Relaxed structures: Sn

Films of Sn with (001) faces were cut to different thicknesses. Hydrogen caps every broken bond. The in-plane lattice was held at the bulk's, and all atoms relaxed.

The (001) surface of Sn (Fd-3m), 6.5 Å film, hydrogen-capped, relaxed in PBEsol (VASP):
8
Lattice="4.6223 0 0 0 4.6223 0 0 0 19.9293" pbc="T T F"
H 1.392 2.311 6.552
H 3.23 2.311 6.552
Sn 0 2.311 7.571
Sn 0 0 9.158
Sn 2.311 0 10.771
Sn 2.311 2.311 12.358
H 0.919 2.311 13.378
H 3.704 2.311 13.378

The (001) surface of Sn (Fd-3m), 9.8 Å film, hydrogen-capped, relaxed in PBEsol (VASP):
10
Lattice="4.6223 0 0 0 4.6223 0 0 0 23.2016" pbc="T T F"
H 1.394 2.311 6.561
H 3.228 2.311 6.561
Sn 0 2.311 7.581
Sn 0 0 9.173
Sn 2.311 0 10.791
Sn 2.311 2.311 12.41
Sn 0 2.311 14.029
Sn 0 0 15.621
H 1.394 0 16.641
H 3.228 0 16.641

The (001) surface of Sn (Fd-3m), 13.1 Å film, hydrogen-capped, relaxed in PBEsol (VASP):
12
Lattice="4.6223 0 0 0 4.6223 0 0 0 26.474" pbc="T T F"
H 1.395 2.311 6.565
H 3.228 2.311 6.565
Sn 0 2.311 7.584
Sn 0 0 9.178
Sn 2.311 0 10.799
Sn 2.311 2.311 12.424
Sn 0 2.311 14.05
Sn 0 0 15.675
Sn 2.311 0 17.296
Sn 2.311 2.311 18.89
H 0.916 2.311 19.909
H 3.706 2.311 19.909

The (001) surface of Sn (Fd-3m), 16.4 Å film, hydrogen-capped, relaxed in PBEsol (VASP):
14
Lattice="4.6223 0 0 0 4.6223 0 0 0 29.7463" pbc="T T F"
H 1.395 2.311 6.57
H 3.227 2.311 6.57
Sn 0 2.311 7.589
Sn 0 0 9.184
Sn 2.311 0 10.804
Sn 2.311 2.311 12.43
Sn 0 2.311 14.058
Sn 0 0 15.688
Sn 2.311 0 17.316
Sn 2.311 2.311 18.942
Sn 0 2.311 20.563
Sn 0 0 22.157
H 1.395 0 23.177
H 3.227 0 23.177
